Relaxed structures: Cd5ZnSSe5

The amount of Al in Cd5ZnSSe5 was varied, by putting it in place of one Cd atom (site 1 of 5) in cells of 24 and 12 atoms. In each cell the atoms and the lattice relaxed.

Al substituting for Cd (site 1 of 5) in Cd5ZnSSe5 (Pm), 10% Al, relaxed in PBE (VASP):
24
Lattice="-8.5363 0 0 -4.2681 7.4313 0.0163 4.2681 -0.0273 -10.5398" pbc="T T T"
Cd -6.391 3.666 -10.446
Cd -2.145 3.666 -10.446
Se -4.268 0.05 -8.2
Se 0 0.037 -7.977
Se -6.402 3.656 -7.786
Se -2.134 3.656 -7.786
Cd -6.416 6.208 -7.058
Cd -2.12 6.208 -7.058
Cd -4.268 2.421 -6.769
Cd 0 2.421 -6.791
Se -6.417 6.326 -4.385
Se -2.119 6.326 -4.385
S -4.268 2.323 -4.17
S 0 2.332 -4.229
Zn -6.43 1.272 -3.574
Zn -2.106 1.272 -3.574
Cd -8.536 4.867 -3.591
Cd -4.268 4.895 -3.594
Se -6.542 1.184 -1
Se -1.995 1.184 -1
Se -8.536 4.922 -0.909
Se -4.268 5.105 -0.834
Al 0 0.021 -0.12
Cd -8.536 7.427 -0.073

Al substituting for Cd (site 1 of 5) in Cd5ZnSSe5 (Pm), 10% Al, relaxed in revPBE+D3(BJ) (CP2K):
24
Lattice="-8.3731 0 0 -4.1865 7.3026 0.0307 4.1865 -0.0477 -10.3641" pbc="T T T"
Cd -6.287 3.56 -10.242
Cd -2.086 3.56 -10.242
Se -4.187 0.069 -8.09
Se 0 0.047 -7.877
Se -6.266 3.583 -7.624
Se -2.107 3.583 -7.624
Cd -6.301 6.108 -6.948
Cd -2.072 6.108 -6.948
Cd 0 2.369 -6.655
Cd -4.187 2.342 -6.591
Se -6.3 6.211 -4.313
Se -2.074 6.211 -4.313
S 0 2.273 -4.137
S -4.187 2.267 -4.041
Zn -6.31 1.233 -3.524
Zn -2.063 1.233 -3.524
Cd -8.373 4.763 -3.516
Cd -4.187 4.804 -3.525
Se -6.418 1.168 -1.001
Se -1.955 1.168 -1.001
Se -8.373 4.814 -0.877
Se -4.187 5.015 -0.815
Al 0 0.023 -0.141
Cd -8.373 7.297 -0.098

Al substituting for Cd (site 1 of 5) in Cd5ZnSSe5 (Pm), 20% Al, relaxed in PBE (VASP):
12
Lattice="-4.2792 0 0 0 -7.3884 -0.0216 0 0.0347 10.5016" pbc="T T T"
Cd -2.14 -3.707 0.079
Se 0 -7.324 2.324
Se -2.14 -3.751 2.734
Cd -2.14 -1.192 3.412
Cd 0 -4.967 3.749
Se -2.14 -1.06 6.087
S 0 -5.045 6.334
Zn -2.14 -6.098 6.932
Cd 0 -2.484 6.9
Se -2.14 -6.248 9.544
Se 0 -2.285 9.646
Al 0 -7.333 10.369

Al substituting for Cd (site 1 of 5) in Cd5ZnSSe5 (Pm), 20% Al, relaxed in revPBE+D3(BJ) (CP2K):
12
Lattice="-4.2429 0 0 0 -7.1944 -0.0678 0 0.1002 10.2775" pbc="T T T"
Cd -2.121 -3.615 0.067
Se 0 -7.1 2.189
Se -2.121 -3.662 2.685
Cd -2.121 -1.123 3.284
Cd 0 -4.844 3.689
Se -2.121 -0.985 5.924
S 0 -4.887 6.227
Cd 0 -2.363 6.729
Zn -2.121 -5.893 6.762
Se -2.121 -6.023 9.3
Se 0 -2.171 9.427
Al 0 -7.045 10.048
